Relaxed structures: VIr8

The outermost plane of Ir on both faces of a (110) film of VIr8 was replaced by Co, Cu or Rh. The film has 18 atoms in its cell. They relaxed, at the in-plane lattice that an earlier step gave it.

A (110) film of VIr8, about 11 Å thick ({100} on the underlying cubic axes), relaxed in PBEsol:
18
Lattice="6.0332 0.0006 0 -1.2039 3.6157 0 0 0 22.5031" pbc="T T F"
Ir 0 0 6.592
Ir 3.639 1.212 6.589
Ir 1.191 2.405 6.589
V -0.602 1.808 8.334
Ir 1.775 0.591 8.386
Ir 3.055 3.025 8.386
Ir 0 0 10.262
Ir 3.633 1.21 10.285
Ir 1.196 2.406 10.285
Ir 1.798 0.599 12.218
Ir -0.602 1.808 12.241
Ir 3.031 3.018 12.218
Ir 3.656 1.218 14.117
Ir 1.173 2.399 14.117
V 0 0 14.169
Ir 1.793 0.597 15.914
Ir -0.602 1.808 15.911
Ir 3.037 3.019 15.914

A (110) film of VIr8, about 11 Å thick ({100} on the underlying cubic axes), relaxed in r2SCAN:
18
Lattice="6.0332 0.0006 0 -1.2039 3.6157 0 0 0 22.5031" pbc="T T F"
Ir 0 0 6.556
Ir 3.637 1.211 6.557
Ir 1.193 2.405 6.557
V -0.602 1.808 8.32
Ir 1.768 0.589 8.366
Ir 3.062 3.028 8.366
Ir 0 0 10.249
Ir 3.632 1.209 10.278
Ir 1.197 2.407 10.278
Ir 1.799 0.599 12.225
Ir 3.03 3.017 12.225
Ir -0.602 1.808 12.254
Ir 3.664 1.22 14.137
Ir 1.166 2.396 14.137
V 0 0 14.183
Ir 1.795 0.598 15.946
Ir -0.602 1.808 15.947
Ir 3.035 3.019 15.946

A (110) film of VIr8, about 11 Å thick ({100} on the underlying cubic axes), with Co for the outermost Ir, spin-polarized, relaxed in PBEsol:
18
Lattice="6.0332 0.0006 0 -1.2039 3.6157 0 0 0 22.3257" pbc="T T F"
Co 0 0 6.726
Co 3.73 1.242 6.709
Co 1.099 2.374 6.709
Ir 1.804 0.601 8.244
Ir 3.026 3.016 8.244
V -0.602 1.808 8.366
Ir 0 0 10.159
Ir 3.643 1.213 10.201
Ir 1.187 2.403 10.201
Ir 1.789 0.596 12.124
Ir 3.041 3.021 12.124
Ir -0.602 1.808 12.166
V 0 0 13.96
Ir 3.628 1.208 14.082
Ir 1.202 2.408 14.082
Co 1.701 0.566 15.617
Co -0.602 1.808 15.6
Co 3.128 3.05 15.617

A (110) film of VIr8, about 11 Å thick ({100} on the underlying cubic axes), with Co for the outermost Ir, spin-polarized, relaxed in r2SCAN (doubtful):
18
Lattice="6.0332 0.0006 0 -1.2039 3.6157 0 0 0 22.3257" pbc="T T F"
Co 0 0 6.538
Co 3.666 1.221 6.552
Co 1.163 2.396 6.552
Ir 1.78 0.593 8.239
Ir 3.049 3.024 8.239
V -0.602 1.808 8.416
Ir 0 0 10.117
Ir 3.646 1.214 10.184
Ir 1.183 2.402 10.184
Ir 1.785 0.594 12.141
Ir 3.044 3.022 12.141
Ir -0.602 1.808 12.209
V 0 0 13.909
Ir 3.651 1.216 14.086
Ir 1.178 2.401 14.086
Co 1.765 0.588 15.773
Co -0.602 1.808 15.787
Co 3.064 3.029 15.773

A (110) film of VIr8, about 11 Å thick ({100} on the underlying cubic axes), with Cu for the outermost Ir, relaxed in PBEsol:
18
Lattice="6.0332 0.0006 0 -1.2039 3.6157 0 0 0 22.3257" pbc="T T F"
Cu 0 0 6.609
Cu 3.668 1.221 6.614
Cu 1.162 2.395 6.614
Ir 1.797 0.598 8.301
Ir 3.032 3.018 8.301
V -0.602 1.808 8.443
Ir 0 0 10.109
Ir 3.644 1.213 10.172
Ir 1.185 2.403 10.172
Ir 1.787 0.595 12.154
Ir -0.602 1.808 12.217
Ir 3.042 3.021 12.154
V 0 0 13.883
Ir 3.634 1.21 14.024
Ir 1.195 2.406 14.024
Cu 1.764 0.587 15.712
Cu -0.602 1.808 15.716
Cu 3.066 3.029 15.712

A (110) film of VIr8, about 11 Å thick ({100} on the underlying cubic axes), with Cu for the outermost Ir, relaxed in r2SCAN:
18
Lattice="6.0332 0.0006 0 -1.2039 3.6157 0 0 0 22.3257" pbc="T T F"
Cu 0 0 6.571
Cu 3.671 1.222 6.578
Cu 1.159 2.394 6.578
Ir 1.794 0.597 8.276
Ir 3.035 3.019 8.276
V -0.602 1.808 8.434
Ir 0 0 10.097
Ir 3.643 1.213 10.164
Ir 1.186 2.403 10.164
Ir 1.788 0.595 12.162
Ir -0.602 1.808 12.229
Ir 3.041 3.021 12.162
V 0 0 13.892
Ir 3.637 1.211 14.049
Ir 1.192 2.405 14.049
Cu 1.761 0.586 15.748
Cu 3.069 3.03 15.748
Cu -0.602 1.808 15.755

A (110) film of VIr8, about 11 Å thick ({100} on the underlying cubic axes), with Rh for the outermost Ir, relaxed in PBEsol:
18
Lattice="6.0332 0.0006 0 -1.2039 3.6157 0 0 0 22.3257" pbc="T T F"
Rh 0 0 6.535
Rh 3.641 1.212 6.522
Rh 1.188 2.404 6.522
Ir 1.773 0.59 8.306
V -0.602 1.808 8.301
Ir 3.057 3.026 8.306
Ir 0 0 10.163
Ir 3.633 1.21 10.183
Ir 1.196 2.406 10.183
Ir 1.798 0.599 12.143
Ir 3.031 3.018 12.143
Ir -0.602 1.808 12.162
V 0 0 14.024
Ir 3.659 1.218 14.02
Ir 1.171 2.398 14.02
Rh 1.79 0.596 15.804
Rh -0.602 1.808 15.791
Rh 3.039 3.02 15.804

A (110) film of VIr8, about 11 Å thick ({100} on the underlying cubic axes), with Rh for the outermost Ir, relaxed in r2SCAN:
18
Lattice="6.0332 0.0006 0 -1.2039 3.6157 0 0 0 22.3257" pbc="T T F"
Rh 0 0 6.492
Rh 3.638 1.212 6.485
Rh 1.191 2.405 6.485
Ir 1.762 0.587 8.284
V -0.602 1.808 8.307
Ir 3.067 3.029 8.284
Ir 0 0 10.148
Ir 3.632 1.209 10.172
Ir 1.197 2.407 10.172
Ir 1.799 0.599 12.153
Ir -0.602 1.808 12.177
Ir 3.03 3.017 12.153
V 0 0 14.019
Ir 3.669 1.222 14.042
Ir 1.16 2.395 14.042
Rh 1.793 0.597 15.841
Rh -0.602 1.808 15.834
Rh 3.037 3.019 15.841
